Relaxed structures: CaRh2Al2

Films of CaRh2Al2 with (100) faces were cut to different thicknesses. Each has the bulk's composition, and bare surfaces. Indices refer to the conventional cell of the ordered crystal (P4/mbm). The in-plane lattice was held at the bulk's, and all atoms relaxed.

CaRh2Al2 (P4/mbm), relaxed in PBEsol (VASP):
{"group": "P4/mbm", "cell": {"a": 7.409, "c": 2.9}, "sites": [["Al", "4h", 0.1396, 0.3604, 0.5], ["Ca", "2a", 0, 0, 0], ["Rh", "4g", 0.1509, 0.6509, 0]]}

CaRh2Al2 (P4/mbm), relaxed in BEEF-vdW (VASP):
{"group": "P4/mbm", "cell": {"a": 7.501, "c": 2.952}, "sites": [["Al", "4h", 0.1384, 0.3616, 0.5], ["Ca", "2a", 0, 0, 0], ["Rh", "4g", 0.152, 0.652, 0]]}

The (100) surface of CaRh2Al2 (P4/mbm), 3.7 Å film, relaxed in r2SCAN (VASP):
5
Lattice="7.4426 0 0 0 2.9133 0 0 0 15.2417" pbc="T T F"
Al 2.981 1.457 6.563
Rh 4.98 0 6.765
Ca 0 0 7.621
Rh 2.462 0 8.477
Al 4.462 1.457 8.679

The (100) surface of CaRh2Al2 (P4/mbm), 3.7 Å film, relaxed in PBEsol (VASP):
5
Lattice="7.409 0 0 0 2.9005 0 0 0 15.2417" pbc="T T F"
Al 2.957 1.45 6.554
Rh 4.96 0 6.763
Ca 0 0 7.621
Rh 2.449 0 8.479
Al 4.452 1.45 8.688

The (100) surface of CaRh2Al2 (P4/mbm), 3.7 Å film, relaxed in BEEF-vdW (VASP):
5
Lattice="7.5011 0 0 0 2.9522 0 0 0 15.2417" pbc="T T F"
Al 2.94 1.476 6.591
Rh 4.984 0 6.68
Ca 0 0 7.621
Rh 2.517 0 8.562
Al 4.561 1.476 8.651

The (100) surface of CaRh2Al2 (P4/mbm), 7.4 Å film, relaxed in r2SCAN (VASP):
10
Lattice="7.4426 0 0 0 2.9133 0 0 0 18.9464" pbc="T T F"
Rh 4.788 0 6.64
Al 2.85 1.457 6.69
Ca 7.41 0 7.493
Al 4.758 1.457 8.672
Rh 2.522 0 8.767
Rh 6.243 0 10.179
Al 1.037 1.457 10.274
Ca 3.689 0 11.453
Rh 1.066 0 12.306
Al 6.571 1.457 12.256

The (100) surface of CaRh2Al2 (P4/mbm), 7.4 Å film, relaxed in PBEsol (VASP):
10
Lattice="7.409 0 0 0 2.9005 0 0 0 18.9464" pbc="T T F"
Rh 4.772 0 6.658
Al 2.827 1.45 6.68
Ca 7.375 0 7.504
Al 4.738 1.45 8.687
Rh 2.514 0 8.764
Rh 6.219 0 10.182
Al 1.034 1.45 10.259
Ca 3.67 0 11.442
Rh 1.067 0 12.288
Al 6.532 1.45 12.266

The (100) surface of CaRh2Al2 (P4/mbm), 7.4 Å film, relaxed in BEEF-vdW (VASP):
10
Lattice="7.5011 0 0 0 2.9522 0 0 0 18.9464" pbc="T T F"
Rh 4.817 0 6.593
Al 2.847 1.476 6.665
Ca 7.482 0 7.479
Al 4.802 1.476 8.647
Rh 2.554 0 8.789
Rh 6.305 0 10.157
Al 1.052 1.476 10.3
Ca 3.732 0 11.467
Al 6.598 1.476 12.281
Rh 1.067 0 12.354

The (100) surface of CaRh2Al2 (P4/mbm), 11.1 Å film, relaxed in r2SCAN (VASP):
15
Lattice="7.4426 0 0 0 2.9133 0 0 0 22.6511" pbc="T T F"
Rh 4.771 0 6.641
Al 2.831 1.457 6.692
Ca 7.414 0 7.462
Al 4.788 1.457 8.658
Rh 2.508 0 8.784
Rh 6.322 0 10.208
Al 0.998 1.457 10.286
Ca 3.721 0 11.326
Rh 1.121 0 12.443
Al 6.445 1.457 12.366
Rh 4.935 0 13.867
Al 2.654 1.457 13.993
Ca 0.029 0 15.189
Rh 2.671 0 16.01
Al 4.612 1.457 15.959

The (100) surface of CaRh2Al2 (P4/mbm), 11.1 Å film, relaxed in PBEsol (VASP):
15
Lattice="7.409 0 0 0 2.9005 0 0 0 22.6511" pbc="T T F"
Rh 4.766 0 6.668
Al 2.819 1.45 6.687
Ca 7.388 0 7.483
Al 4.778 1.45 8.683
Rh 2.512 0 8.785
Rh 6.301 0 10.22
Al 1.009 1.45 10.277
Ca 3.704 0 11.326
Rh 1.108 0 12.431
Al 6.4 1.45 12.374
Rh 4.897 0 13.866
Al 2.631 1.45 13.968
Ca 0.021 0 15.169
Rh 2.643 0 15.983
Al 4.59 1.45 15.964

The (100) surface of CaRh2Al2 (P4/mbm), 11.1 Å film, relaxed in BEEF-vdW (VASP):
15
Lattice="7.5011 0 0 0 2.9522 0 0 0 22.6511" pbc="T T F"
Rh 4.802 0 6.587
Al 2.83 1.476 6.644
Ca 7.478 0 7.434
Al 4.825 1.476 8.63
Rh 2.528 0 8.775
Rh 6.373 0 10.188
Al 1.011 1.476 10.283
Ca 3.751 0 11.326
Al 6.49 1.476 12.368
Rh 1.128 0 12.463
Rh 4.973 0 13.876
Al 2.676 1.476 14.021
Ca 0.023 0 15.217
Al 4.671 1.476 16.007
Rh 2.699 0 16.064
